Relaxed structures: Ga2AlP2As

In Ga2AlP2As, one As atom in 4 was replaced by C, Si or Se. All runs used one cell of 24 atoms, in which the atoms and the lattice relaxed.

Ga2AlP2As (P3m1), relaxed in r2SCAN:
{"group": "P3m1", "cell": {"a": 3.911, "c": 9.577}, "sites": [["Al", "1b", "1/3", "2/3", 0.3399], ["As", "1b", "1/3", "2/3", 0.0837], ["Ga", "1a", 0, 0, 0.993], ["Ga", "1c", "2/3", "1/3", 0.6671], ["P", "1a", 0, 0, 0.747], ["P", "1c", "2/3", "1/3", 0.4193]]}

C substituting for As in Ga2AlP2As (P3m1), 1 in 4, spin-polarized, relaxed in r2SCAN:
{"group": "P3m1", "cell": {"a": 7.681, "c": 9.433}, "sites": [["Al", "1a", 0, 0, 0.7026], ["Al", "3d", 0.0011, 0.5005, 0.6586], ["As", "3d", 0.5033, 0.0065, 0.9169], ["C", "1a", 0, 0, 0.9153], ["Ga", "1b", "1/3", "2/3", 0.0107], ["Ga", "1c", "2/3", "1/3", 0.3183], ["Ga", "3d", 0.1634, 0.3268, 0.3387], ["Ga", "3d", 0.2833, 0.1417, 0.9944], ["P", "1b", "1/3", "2/3", 0.2599], ["P", "1c", "2/3", "1/3", 0.5709], ["P", "3d", 0.1615, 0.323, 0.5882], ["P", "3d", 0.3273, 0.1636, 0.2439]]}

C substituting for As in Ga2AlP2As (P3m1), 1 in 4, spin-polarized, relaxed in PBE:
{"group": "P3m1", "cell": {"a": 7.751, "c": 9.515}, "sites": [["Al", "1a", 0, 0, 0.7026], ["Al", "3d", 0.0012, 0.5006, 0.6581], ["As", "3d", 0.5036, 0.0073, 0.9163], ["C", "1a", 0, 0, 0.9148], ["Ga", "1b", "1/3", "2/3", 0.0107], ["Ga", "1c", "2/3", "1/3", 0.3186], ["Ga", "3d", 0.1634, 0.3267, 0.3391], ["Ga", "3d", 0.2825, 0.1412, 0.9943], ["P", "1b", "1/3", "2/3", 0.2602], ["P", "1c", "2/3", "1/3", 0.5714], ["P", "3d", 0.1615, 0.3229, 0.5889], ["P", "3d", 0.3272, 0.1636, 0.2439]]}

Si substituting for As in Ga2AlP2As (P3m1), 1 in 4, spin-polarized, relaxed in r2SCAN:
{"group": "P3m1", "cell": {"a": 7.783, "c": 9.66}, "sites": [["Al", "1a", 0, 0, 0.6596], ["Al", "3d", 0.0008, 0.5004, 0.6597], ["As", "3d", 0.501, 0.002, 0.9157], ["Ga", "1b", "1/3", "2/3", 0.0067], ["Ga", "1c", "2/3", "1/3", 0.336], ["Ga", "3d", 0.1672, 0.3345, 0.3333], ["Ga", "3d", 0.3257, 0.1628, 0.0107], ["P", "1b", "1/3", "2/3", 0.2502], ["P", "1c", "2/3", "1/3", 0.5815], ["P", "3d", 0.167, 0.3341, 0.5783], ["P", "3d", 0.3345, 0.1672, 0.2538], ["Si", "1a", 0, 0, 0.9114]]}

Si substituting for As in Ga2AlP2As (P3m1), 1 in 4, spin-polarized, relaxed in PBE:
{"group": "P3m1", "cell": {"a": 7.855, "c": 9.747}, "sites": [["Al", "1a", 0, 0, 0.6597], ["Al", "3d", 0.0008, 0.5004, 0.6593], ["As", "3d", 0.5012, 0.0025, 0.9151], ["Ga", "1b", "1/3", "2/3", 0.0064], ["Ga", "1c", "2/3", "1/3", 0.3361], ["Ga", "3d", 0.1672, 0.3345, 0.3338], ["Ga", "3d", 0.3244, 0.1622, 0.0106], ["P", "1b", "1/3", "2/3", 0.2504], ["P", "1c", "2/3", "1/3", 0.5818], ["P", "3d", 0.1669, 0.3339, 0.579], ["P", "3d", 0.3343, 0.1672, 0.2539], ["Si", "1a", 0, 0, 0.9105]]}

Se substituting for As in Ga2AlP2As (P3m1), 1 in 4, relaxed in r2SCAN:
{"group": "P3m1", "cell": {"a": 7.872, "c": 9.534}, "sites": [["Al", "1a", 0, 0, 0.654], ["Al", "3d", 0.5005, 0.001, 0.656], ["As", "3d", 0.0041, 0.502, 0.9141], ["Ga", "1b", "1/3", "2/3", 0.0114], ["Ga", "1c", "2/3", "1/3", 0.3312], ["Ga", "3d", 0.1669, 0.3338, 0.3319], ["Ga", "3d", 0.3488, 0.1744, 0.0103], ["P", "1b", "1/3", "2/3", 0.2571], ["P", "1c", "2/3", "1/3", 0.5804], ["P", "3d", 0.1666, 0.3331, 0.582], ["P", "3d", 0.3327, 0.1663, 0.2552], ["Se", "1a", 0, 0, 0.9174]]}

Se substituting for As in Ga2AlP2As (P3m1), 1 in 4, relaxed in PBE:
{"group": "P3m1", "cell": {"a": 7.94, "c": 9.662}, "sites": [["Al", "1a", 0, 0, 0.6536], ["Al", "3d", 0.5004, 0.0008, 0.6562], ["As", "3d", 0.0047, 0.5023, 0.9132], ["Ga", "1b", "1/3", "2/3", 0.0122], ["Ga", "1c", "2/3", "1/3", 0.3317], ["Ga", "3d", 0.1667, 0.3335, 0.3326], ["Ga", "3d", 0.3486, 0.1743, 0.0104], ["P", "1b", "1/3", "2/3", 0.2572], ["P", "1c", "2/3", "1/3", 0.5806], ["P", "3d", 0.1667, 0.3333, 0.5821], ["P", "3d", 0.3324, 0.1662, 0.2552], ["Se", "1a", 0, 0, 0.9158]]}
